Relaxed structures: ZrSnS2Se2

One point defect at a time was put into ZrSnS2Se2: Se-on-S antisite (next to 3 Zr); Zr-on-Sn antisite. The perfect cell has 24 atoms. Its lattice was held, and the atoms relaxed.

ZrSnS2Se2 (P3m1), relaxed in PBE+D3(BJ) (VASP):
{"group": "P3m1", "cell": {"a": 3.72, "c": 11.805}, "sites": [["S", "1b", "1/3", "2/3", 0.1333], ["S", "1c", "2/3", "1/3", 0.371], ["Se", "1b", "1/3", "2/3", 0.6272], ["Se", "1c", "2/3", "1/3", 0.8713], ["Sn", "1a", 0, 0, 0.0089], ["Zr", "1a", 0, 0, 0.4884]]}

A neutral Se-on-S antisite (next to 3 Zr) in ZrSnS2Se2 (P3m1), 24-atom cell, relaxed in PBE+D3(BJ) (VASP):
{"group": "P3m1", "cell": {"a": 7.44, "c": 11.805}, "sites": [["S", "1b", "1/3", "2/3", 0.8666], ["S", "3d", 0.3355, 0.1678, 0.8677], ["S", "3d", 0.5, 0, 0.6273], ["Se", "1a", 0, 0, 0.1285], ["Se", "1a", 0, 0, 0.643], ["Se", "1b", "1/3", "2/3", 0.3701], ["Se", "3d", 0.0014, 0.5007, 0.1295], ["Se", "3d", 0.3328, 0.1664, 0.3714], ["Sn", "1c", "2/3", "1/3", 0.9934], ["Sn", "3d", 0.1668, 0.3335, 0.9912], ["Zr", "1c", "2/3", "1/3", 0.5111], ["Zr", "3d", 0.168, 0.3359, 0.5087]]}

A neutral Zr-on-Sn antisite in ZrSnS2Se2 (P3m1), 24-atom cell, relaxed in PBE+D3(BJ) (VASP):
{"group": "P3m1", "cell": {"a": 7.44, "c": 11.805}, "sites": [["S", "1b", "1/3", "2/3", 0.6277], ["S", "1c", "2/3", "1/3", 0.8716], ["S", "3d", 0.1726, 0.3452, 0.8671], ["S", "3d", 0.3332, 0.1666, 0.6291], ["Se", "1b", "1/3", "2/3", 0.1323], ["Se", "1c", "2/3", "1/3", 0.3725], ["Se", "3d", 0.1665, 0.3329, 0.3726], ["Se", "3d", 0.3142, 0.1571, 0.1275], ["Sn", "3d", 0.5023, 0.0046, 0.9994], ["Zr", "1a", 0, 0, 0.5114], ["Zr", "1a", 0, 0, 0.9634], ["Zr", "3d", 0.5002, 0.0004, 0.5113]]}
